Relaxed structures: InAlAsSb

The amount of Ge in InAlAsSb was varied, by putting it in place of one As atom in cells of 32 and 16 atoms. In each cell the atoms and the lattice relaxed.

Ge substituting for As in InAlAsSb (Pmm2), 12.5% Ge, relaxed in PBEsol (VASP):
{"group": "Fmm2", "cell": {"a": 17.137, "b": 17.349, "c": 12.273}, "sites": [["Al", "8d", 0.1243, 0, 0.1338], ["Al", "8d", 0.1263, 0, 0.6351], ["Al", "16e", 0.1243, 0.25, 0.1346], ["As", "4a", 0, 0, 0.2419], ["As", "8b", 0.25, 0.25, 0.2406], ["As", "8c", 0, 0.2498, 0.2434], ["As", "8d", 0.2487, 0, 0.2417], ["Ge", "4a", 0, 0, 0.7356], ["In", "8c", 0, 0.1211, 0.8612], ["In", "8c", 0, 0.1246, 0.3671], ["In", "16e", 0.2489, 0.1254, 0.8656], ["Sb", "16e", 0.1235, 0.1253, 0.0094], ["Sb", "16e", 0.126, 0.125, 0.5095]]}

Ge substituting for As in InAlAsSb (Pmm2), 25% Ge, relaxed in PBEsol (VASP):
16
Lattice="0 -8.5567 0 -4.3381 -4.2784 -6.149 4.3381 4.2784 -6.149" pbc="T T T"
In -0.008 -4.278 -12.223
In 0.076 0 -12.107
Sb 0.005 -6.372 -7.804
Sb 0.005 -2.185 -7.804
In 0.008 0 -6.074
In -0.076 -4.278 -5.958
As -2.169 -8.557 -4.545
As 2.169 -4.278 -4.534
As 2.169 0 -4.525
Ge -2.169 -4.278 -4.407
Al -2.169 -10.663 -3.203
Al -2.169 -6.45 -3.203
Al 2.169 -6.41 -3.195
Al 2.169 -2.146 -3.195
Sb -0.005 -6.463 -1.655
Sb -0.005 -2.093 -1.655
